Relaxed structures: GeSiO4

Films of GeSiO4 with (100) faces were cut to different thicknesses. Each has the bulk's composition, and bare surfaces. Indices refer to the conventional cell of the ordered crystal (Cmmm). On the tetragonal axes of the simpler crystal in which Si and Ge aren't told apart, (100) is of the type {110}. The in-plane lattice was held at the bulk's, and all atoms relaxed.

The (100) surface of GeSiO4 (Cmmm), 15.3 Å film, relaxed in PBE (Quantum ESPRESSO):
30
Lattice="6.2063 0 0 0 2.7989 0 0 0 27.7376" pbc="T T F"
O 0 0 6.438
Ge 0 1.399 7.551
O 2.009 1.399 7.611
O 4.198 1.399 7.611
Si 3.103 0 7.88
O 0 0 8.957
O 3.103 0 9.582
Si 0 0 10.727
O 1.162 1.399 10.792
O 5.044 1.399 10.792
Ge 3.103 1.399 10.855
O 3.103 0 12.058
O 0 0 12.614
Si 3.103 0 13.869
Ge 0 1.399 13.869
O 1.964 1.399 13.869
O 4.242 1.399 13.869
O 0 0 15.124
O 3.103 0 15.68
O 1.162 1.399 16.946
Ge 3.103 1.399 16.882
O 5.044 1.399 16.946
Si 0 0 17.011
O 3.103 0 18.156
O 0 0 18.781
Si 3.103 0 19.857
O 2.009 1.399 20.126
O 4.198 1.399 20.126
Ge 0 1.399 20.186
O 0 0 21.299
